Relaxed structures: CaSO4

One point defect at a time was put into CaSO4: O vacancy (site 1 of 2); Ca vacancy. The perfect cell has 48 atoms. Its lattice was held, and the atoms relaxed.

CaSO4 (Cmcm), relaxed in r2SCAN+rVV10:
{"group": "Cmcm", "cell": {"a": 6.957, "b": 6.178, "c": 6.977}, "sites": [["Ca", "4c", 0, 0.3518, 0.25], ["O", "8f", 0, 0.295, 0.5805], ["O", "8g", 0.1713, 0.0094, 0.75], ["S", "4c", 0, 0.1512, 0.75]]}

A neutral O vacancy (site 1 of 2) in CaSO4 (Cmcm), 48-atom cell, relaxed in r2SCAN:
47
Lattice="7.0041 -6.2017 0 -7.0041 -6.2017 0 0 6.2017 -7.0114" pbc="T T T"
O 0.026 1.85 -6.452
O 0.017 -4.363 -6.434
O -3.493 -1.273 -6.443
O 3.525 -1.281 -6.441
O -4.683 -3.036 -5.258
O -2.299 -3.045 -5.272
O 2.321 -3.036 -5.259
S -3.489 -2.167 -5.263
Ca 0.014 -2.162 -5.289
S 3.516 -2.167 -5.254
O -1.19 0.094 -5.273
O 1.196 0.073 -5.275
Ca -3.502 0.913 -5.263
Ca 3.503 0.913 -5.254
S 0.01 0.958 -5.27
O -1.19 -6.108 -5.244
O 1.196 -6.129 -5.242
S 0.01 -5.243 -5.247
O 4.705 -3.045 -5.245
Ca 0.014 4.04 -5.228
O 0.026 -4.352 -4.065
O -3.479 -1.281 -4.076
O 3.511 -1.273 -4.074
O 0.017 1.838 -4.083
O -0.017 -8.038 -2.94
O 3.351 -5.009 -2.929
O -3.488 -4.946 -2.935
O -0.028 -1.8 -2.938
Ca -0.031 -10.171 -1.753
Ca 3.582 -7.174 -1.753
Ca -3.388 -7.137 -1.753
S 0.158 -7.096 -1.753
O -1.065 -6.188 -1.753
S -3.513 -4.061 -1.753
S 3.392 -4.104 -1.753
Ca -0.097 -3.953 -1.753
O 4.615 -3.276 -1.753
O -4.703 -3.189 -1.753
O -2.332 -3.162 -1.753
O 2.235 -3.192 -1.753
S 0.005 -0.912 -1.753
O 1.211 -0.065 -1.753
O -1.184 -0.023 -1.753
O -0.017 -8.038 -0.565
O 3.351 -5.009 -0.577
O -3.488 -4.946 -0.571
O -0.028 -1.8 -0.567

A neutral O vacancy (site 1 of 2) in CaSO4 (Cmcm), 48-atom cell, relaxed in PBEsol:
47
Lattice="7.0033 -6.1782 0 -7.0033 -6.1782 0 0 6.1782 -7.0096" pbc="T T T"
O 0.025 1.858 -6.456
O 0.019 -4.335 -6.436
O -3.494 -1.254 -6.446
O 3.527 -1.264 -6.444
O -4.687 -3.032 -5.256
O -2.294 -3.042 -5.274
O 2.317 -3.032 -5.258
S -3.487 -2.157 -5.263
Ca 0.015 -2.154 -5.292
S 3.516 -2.157 -5.252
O -1.195 0.086 -5.274
O 1.2 0.064 -5.279
Ca -3.502 0.909 -5.26
Ca 3.501 0.909 -5.254
S 0.009 0.957 -5.271
O -1.195 -6.092 -5.24
O 1.2 -6.114 -5.235
S 0.009 -5.221 -5.243
O 4.709 -3.042 -5.24
Ca 0.015 4.025 -5.223
O 0.025 -4.32 -4.058
O -3.476 -1.264 -4.071
O 3.509 -1.254 -4.069
O 0.019 1.843 -4.078
O -0.026 -8.024 -2.943
O 3.352 -5.007 -2.932
O -3.489 -4.939 -2.939
O -0.027 -1.804 -2.942
Ca -0.032 -10.131 -1.752
Ca -3.384 -7.108 -1.752
S 0.158 -7.073 -1.752
Ca 3.6 -7.146 -1.752
O -1.068 -6.155 -1.752
S 3.39 -4.093 -1.752
S -3.514 -4.046 -1.752
Ca -0.102 -3.932 -1.752
O 4.614 -3.255 -1.752
O -4.706 -3.165 -1.752
O 2.224 -3.179 -1.752
O -2.325 -3.142 -1.752
S 0.009 -0.909 -1.752
O 1.219 -0.056 -1.752
O -1.185 -0.012 -1.752
O -0.026 -8.024 -0.561
O 3.352 -5.007 -0.573
O -3.489 -4.939 -0.566
O -0.027 -1.804 -0.563

A neutral O vacancy (site 1 of 2) in CaSO4 (Cmcm), 48-atom cell, relaxed in r2SCAN+rVV10:
47
Lattice="6.9571 -6.1777 0 -6.9571 -6.1777 0 0 6.1777 -6.9773" pbc="T T T"
O 0.017 -4.355 -6.409
O -3.469 -1.277 -6.417
O 3.503 -1.282 -6.416
O 0.033 1.833 -6.427
Ca 0.015 -2.16 -5.26
O -1.186 0.078 -5.25
O -1.186 -6.1 -5.216
O 1.199 -6.121 -5.22
S 0.013 -5.234 -5.222
O -4.657 -3.039 -5.23
O -2.275 -3.048 -5.245
O 2.3 -3.039 -5.236
O 4.682 -3.048 -5.22
S -3.464 -2.169 -5.237
S 3.493 -2.169 -5.229
O 1.199 0.057 -5.246
Ca -3.475 0.903 -5.237
S 0.013 0.943 -5.244
Ca 3.483 0.903 -5.228
Ca 0.015 4.017 -5.206
O -3.454 -1.282 -4.05
O 0.017 1.823 -4.057
O 0.033 -4.344 -4.039
O 3.488 -1.277 -4.049
O -0.012 -7.999 -2.932
O 3.318 -4.978 -2.92
O -3.464 -4.919 -2.926
O -0.031 -1.785 -2.93
Ca -0.03 -10.129 -1.744
Ca -3.367 -7.102 -1.744
S 0.162 -7.058 -1.744
Ca 3.534 -7.136 -1.744
O -1.062 -6.152 -1.744
S 3.367 -4.073 -1.744
S -3.489 -4.035 -1.744
Ca -0.091 -3.932 -1.744
O 4.594 -3.253 -1.744
O -4.68 -3.165 -1.744
O 2.216 -3.152 -1.744
O -2.31 -3.133 -1.744
S -0.001 -0.897 -1.744
O -1.192 -0.01 -1.744
O 1.204 -0.048 -1.744
O -0.012 -7.999 -0.557
O 3.318 -4.978 -0.569
O -3.464 -4.919 -0.562
O -0.031 -1.785 -0.559

A neutral Ca vacancy in CaSO4 (Cmcm), 48-atom cell, spin-polarized, relaxed in r2SCAN:
{"group": "Fmm2", "cell": {"a": 14.008, "b": 14.023, "c": 12.403}, "sites": [["Ca", "4a", 0, 0, 0.5486], ["Ca", "8b", 0.25, 0.25, 0.4508], ["Ca", "8c", 0, 0.2466, 0.1941], ["Ca", "8d", 0.2493, 0, 0.8029], ["O", "8c", 0, 0.0851, 0.7241], ["O", "8c", 0, 0.0855, 0.2331], ["O", "8c", 0, 0.1634, 0.5183], ["O", "8c", 0, 0.1675, 0.0192], ["O", "8d", 0.0854, 0, 0.3716], ["O", "8d", 0.0872, 0, 0.8607], ["O", "8d", 0.16, 0, 0.6161], ["O", "8d", 0.1706, 0, 0.1297], ["O", "16e", 0.0852, 0.2481, 0.3771], ["O", "16e", 0.1651, 0.2489, 0.6317], ["O", "16e", 0.2477, 0.0843, 0.9808], ["O", "16e", 0.2494, 0.1657, 0.2742], ["S", "4a", 0, 0, 0.3003], ["S", "4a", 0, 0, 0.7964], ["S", "8b", 0.25, 0.25, 0.2025], ["S", "8c", 0, 0.2495, 0.4482], ["S", "8d", 0.2495, 0, 0.0532]]}

A neutral Ca vacancy in CaSO4 (Cmcm), 48-atom cell, spin-polarized, relaxed in PBEsol:
{"group": "Fmm2", "cell": {"a": 14.007, "b": 14.019, "c": 12.356}, "sites": [["Ca", "4a", 0, 0, 0.548], ["Ca", "8b", 0.25, 0.25, 0.4508], ["Ca", "8c", 0, 0.2468, 0.1946], ["Ca", "8d", 0.2489, 0, 0.8031], ["O", "8c", 0, 0.0855, 0.7222], ["O", "8c", 0, 0.0862, 0.2325], ["O", "8c", 0, 0.1629, 0.519], ["O", "8c", 0, 0.1673, 0.0208], ["O", "8d", 0.0859, 0, 0.3721], ["O", "8d", 0.0876, 0, 0.8604], ["O", "8d", 0.159, 0, 0.6163], ["O", "8d", 0.171, 0, 0.1309], ["O", "16e", 0.0856, 0.2486, 0.3767], ["O", "16e", 0.1647, 0.2489, 0.6311], ["O", "16e", 0.2477, 0.0846, 0.9799], ["O", "16e", 0.2495, 0.1654, 0.2753], ["S", "4a", 0, 0, 0.2998], ["S", "4a", 0, 0, 0.7954], ["S", "8b", 0.25, 0.25, 0.2027], ["S", "8c", 0, 0.2497, 0.4486], ["S", "8d", 0.25, 0, 0.0532]]}

A neutral Ca vacancy in CaSO4 (Cmcm), 48-atom cell, spin-polarized, relaxed in r2SCAN+rVV10:
{"group": "Fmm2", "cell": {"a": 13.914, "b": 13.955, "c": 12.355}, "sites": [["Ca", "4a", 0, 0, 0.5499], ["Ca", "8b", 0.25, 0.25, 0.45], ["Ca", "8c", 0, 0.2467, 0.1938], ["Ca", "8d", 0.2495, 0, 0.803], ["O", "8c", 0, 0.0855, 0.7253], ["O", "8c", 0, 0.0858, 0.2338], ["O", "8c", 0, 0.1636, 0.518], ["O", "8c", 0, 0.1663, 0.0185], ["O", "8d", 0.086, 0, 0.373], ["O", "8d", 0.0877, 0, 0.8628], ["O", "8d", 0.1607, 0, 0.6179], ["O", "8d", 0.1685, 0, 0.1298], ["O", "16e", 0.0858, 0.2484, 0.3761], ["O", "16e", 0.1645, 0.2486, 0.6303], ["O", "16e", 0.2474, 0.0847, 0.9811], ["O", "16e", 0.2492, 0.1653, 0.2732], ["S", "4a", 0, 0, 0.3013], ["S", "4a", 0, 0, 0.7981], ["S", "8b", 0.25, 0.25, 0.2014], ["S", "8c", 0, 0.2499, 0.9476], ["S", "8d", 0.2486, 0, 0.0538]]}
